Relaxed structures: WMo3S5Se3

A uniaxial stress strained WMo3S5Se3 along [010]. Positive strain is tensile. Indices refer to the conventional cell of the ordered crystal (Pm). The atoms and the rest of the lattice relaxed, so that the only stress is the imposed one.

WMo3S5Se3 (Pm), relaxed in PBE+D3(BJ):
{"group": "Pm", "cell": {"a": 5.534, "b": 3.198, "c": 12.409, "beta": 90.44}, "sites": [["Mo", "1a", 0.176, 0, 0.748], ["Mo", "1b", 0.3258, 0.5, 0.2541], ["Mo", "1b", 0.6646, 0.5, 0.7483], ["S", "1a", 0.1611, 0, 0.1287], ["S", "1a", 0.1661, 0, 0.3804], ["S", "1b", 0.3346, 0.5, 0.6225], ["S", "1b", 0.338, 0.5, 0.8738], ["S", "1b", 0.6647, 0.5, 0.3777], ["Se", "1a", 0.8349, 0, 0.6118], ["Se", "1a", 0.8408, 0, 0.8845], ["Se", "1b", 0.6594, 0.5, 0.1159], ["W", "1a", 0.8339, 0, 0.2544]]}

WMo3S5Se3 (Pm), +1% uniaxial strain along [010], relaxed in PBE+D3(BJ):
{"group": "Pm", "cell": {"a": 5.522, "b": 3.23, "c": 12.392, "beta": 90.45}, "sites": [["Mo", "1a", 0.1759, 0, 0.748], ["Mo", "1b", 0.326, 0.5, 0.2541], ["Mo", "1b", 0.6644, 0.5, 0.7483], ["S", "1a", 0.1619, 0, 0.1289], ["S", "1a", 0.167, 0, 0.3802], ["S", "1b", 0.3336, 0.5, 0.6226], ["S", "1b", 0.3371, 0.5, 0.8737], ["S", "1b", 0.6657, 0.5, 0.3775], ["Se", "1a", 0.834, 0, 0.6119], ["Se", "1a", 0.8399, 0, 0.8843], ["Se", "1b", 0.6604, 0.5, 0.1161], ["W", "1a", 0.8341, 0, 0.2544]]}

WMo3S5Se3 (Pm), +2% uniaxial strain along [010], relaxed in PBE+D3(BJ):
{"group": "Pm", "cell": {"a": 5.51, "b": 3.262, "c": 12.374, "beta": 90.46}, "sites": [["Mo", "1a", 0.1757, 0, 0.748], ["Mo", "1b", 0.3262, 0.5, 0.2541], ["Mo", "1b", 0.6642, 0.5, 0.7483], ["S", "1a", 0.1628, 0, 0.1291], ["S", "1a", 0.168, 0, 0.3801], ["S", "1b", 0.3325, 0.5, 0.6228], ["S", "1b", 0.3361, 0.5, 0.8735], ["S", "1b", 0.6667, 0.5, 0.3773], ["Se", "1a", 0.833, 0, 0.6121], ["Se", "1a", 0.8389, 0, 0.8841], ["Se", "1b", 0.6614, 0.5, 0.1162], ["W", "1a", 0.8343, 0, 0.2544]]}

WMo3S5Se3 (Pm), +3% uniaxial strain along [010], relaxed in PBE+D3(BJ):
{"group": "Pm", "cell": {"a": 5.496, "b": 3.294, "c": 12.357, "beta": 90.49}, "sites": [["Mo", "1a", 0.1749, 0, 0.7481], ["Mo", "1b", 0.3272, 0.5, 0.2541], ["Mo", "1b", 0.6633, 0.5, 0.7483], ["S", "1a", 0.1644, 0, 0.1293], ["S", "1a", 0.1699, 0, 0.3799], ["S", "1b", 0.3306, 0.5, 0.623], ["S", "1b", 0.3345, 0.5, 0.8733], ["S", "1b", 0.6687, 0.5, 0.3771], ["Se", "1a", 0.8311, 0, 0.6123], ["Se", "1a", 0.8374, 0, 0.8839], ["Se", "1b", 0.6629, 0.5, 0.1164], ["W", "1a", 0.8352, 0, 0.2544]]}

WMo3S5Se3 (Pm), +3% uniaxial strain along [010], other dimensions held, relaxed in PBE+D3(BJ):
{"group": "Pm", "cell": {"a": 5.534, "b": 3.294, "c": 12.414, "beta": 90.45}, "sites": [["Mo", "1a", 0.1754, 0, 0.7481], ["Mo", "1b", 0.3267, 0.5, 0.2541], ["Mo", "1b", 0.6634, 0.5, 0.7483], ["S", "1a", 0.1637, 0, 0.13], ["S", "1a", 0.1687, 0, 0.3791], ["S", "1b", 0.3316, 0.5, 0.6238], ["S", "1b", 0.3352, 0.5, 0.8726], ["S", "1b", 0.6678, 0.5, 0.3762], ["Se", "1a", 0.8322, 0, 0.6131], ["Se", "1a", 0.8379, 0, 0.8831], ["Se", "1b", 0.6625, 0.5, 0.1172], ["W", "1a", 0.835, 0, 0.2543]]}
